Relaxed structures: Ti2Rh4NiPd

In Ti2Rh4NiPd, every Ti atom was replaced by Mn, Zr or Hf. Each began in the structure of Ti2Rh4NiPd, and the atoms and the lattice relaxed within its symmetry.

Mn2Rh4NiPd (Cmmm), held on the lattice of Ti2Rh4NiPd, spin-polarized, relaxed in PBEsol (VASP):
{"group": "Cmmm", "cell": {"a": 7.367, "b": 7.669, "c": 3.808}, "sites": [["Mn", "4i", 0, 0.2539, 0], ["Ni", "2c", 0, 0.5, 0.5], ["Pd", "2d", 0, 0, 0.5], ["Rh", "4f", 0.25, 0.25, 0.5], ["Rh", "4g", 0.2401, 0.5, 0]]}
